Ba2Na4Sn2SeS5Te2 (Cm)

Ba2Na4Sn2SeS5Te2 was modelled from BaAg2SnSe3Te (P1) by replacing 83.3% of the Se by S in an ordered pattern, then replacing Ag by Na.

Method
PBEsol: plane-wave DFT (VASP), gave the structure
HSE06: hybrid DFT (VASP), at the PBEsol geometry

Computing times, on virtual CPUs of a shared Intel Xeon server
Method | k-points | One run
PBEsol (VASP) | 4×4×3 | not given
r2SCAN (GPAW) | 4×4×3 | 19 min on 8 CPUs
M06-SX (VASP) | 2×2×2 | not given
HSE06 (VASP) | 2×2×2 | not given
One run is the wall time to compute the 16-atom cell from scratch, at fixed geometry with those k-points, plus any analysis of its bands, orbitals and charges, which differs between methods.

An atom moved by 1.4 Å as the cell relaxed, so its bonds may not be those that it was built with. Spin-orbit coupling is left out of the properties listed below, though the crystal holds Te. The formation energy's elemental references include the S8 molecule.

Structure
The crystal is monoclinic (Cm). Its primitive cell in POSCAR format:
Ba2Na4Sn2SeS5Te2
1.0
-3.6309 2.9824 5.6166
3.8237 -3.165 5.3839
5.1838 6.2881 -0.0513
S Se Na Sn Te Ba
5 1 4 2 2 2
Direct
0.7871 0.7066 0.8809
0.283 0.2043 0.3871
0.7831 0.2995 0.568
0.6879 0.7994 0.3871
0.1903 0.3034 0.8809
0.2869 0.8033 0.0396
0.0001 0.9991 0.8323
0.5172 0.4797 0.3524
0.9634 0.0336 0.3524
0.4827 0.5165 0.8323
0.4772 0.9935 0.2145
0.977 0.4934 0.7079
0.1939 0.7103 0.5409
0.6963 0.2127 0.0533
0.0058 0.5222 0.1893
0.4998 0.0162 0.6992

Properties
Property | Method and value
Band gap (eV) | PBEsol gives 1.85, HSE06 gives 2.88
Formation energy (eV/atom) | PBEsol gives −1.107
Volume per atom (Å³) | PBEsol gives 27.08

In PBEsol the gap is direct; the valence edge is mainly S p and Te p.

Stability
At 0 K, the machine-learned potential PET-OMat-S+D3(BJ) finds no imaginary vibration at the zone centre.